Relaxed structures: RhSb3S8

In RhSb3S8, a fraction x of the S atoms was replaced by Se. Every composition used one cell of 12 atoms with 8 of these sites, and the atoms and the lattice relaxed.

RhSb3S8 (R-3m), relaxed in rev-vdW-DF2 (VASP):
{"group": "R-3m", "cell": {"a": 7.297, "c": 17.106}, "sites": [["Rh", "3a", 0, 0, 0], ["S", "6c", 0, 0, 0.2408], ["S", "18h", 0.0271, 0.5135, 0.7498], ["Sb", "9e", 0, 0.5, 0]]}

RhSb3Se3S5 (Cm), relaxed in rev-vdW-DF2 (VASP):
{"group": "Cm", "cell": {"a": 12.448, "b": 7.402, "c": 7.3, "beta": 124.02}, "sites": [["Rh", "2a", 0.0013, 0, 0.002], ["S", "2a", 0.2358, 0, 0.2273], ["S", "4b", 0.0043, 0.2293, 0.7697], ["S", "4b", 0.4973, 0.2706, 0.2309], ["Sb", "2a", 0.0007, 0.5, 0.9995], ["Sb", "4b", 0.2502, 0.2482, 0.4972], ["Se", "2a", 0.2334, 0, 0.7612], ["Se", "2a", 0.256, 0.5, 0.7777], ["Se", "2a", 0.2691, 0.5, 0.2366]]}

RhSb3Se4S4 (C2/m), relaxed in rev-vdW-DF2 (VASP):
{"group": "C2/m", "cell": {"a": 12.461, "b": 7.442, "c": 7.361, "beta": 124.0}, "sites": [["Rh", "2a", 0, 0, 0], ["S", "8j", 0.0031, 0.2286, 0.7717], ["Sb", "2b", 0, 0.5, 0], ["Sb", "4f", 0.25, 0.25, 0.5], ["Se", "4i", 0.2315, 0, 0.7587], ["Se", "4i", 0.2457, 0, 0.2224]]}

RhSb3Se6S2 (C2/m), relaxed in rev-vdW-DF2 (VASP):
{"group": "C2/m", "cell": {"a": 12.648, "b": 7.565, "c": 7.317, "beta": 123.52}, "sites": [["Rh", "2a", 0, 0, 0], ["S", "4i", 0.2278, 0, 0.2277], ["Sb", "2b", 0, 0.5, 0], ["Sb", "4f", 0.25, 0.25, 0.5], ["Se", "4i", 0.238, 0, 0.7673], ["Se", "8j", 0.0111, 0.2306, 0.7595]]}

RhSb3Se8 (R-3m), relaxed in rev-vdW-DF2 (VASP):
{"group": "R-3m", "cell": {"a": 7.638, "c": 17.83}, "sites": [["Rh", "3a", 0, 0, 0], ["Sb", "9e", 0, 0.5, 0], ["Se", "6c", 0, 0, 0.2376], ["Se", "18h", 0.0279, 0.514, 0.7523]]}
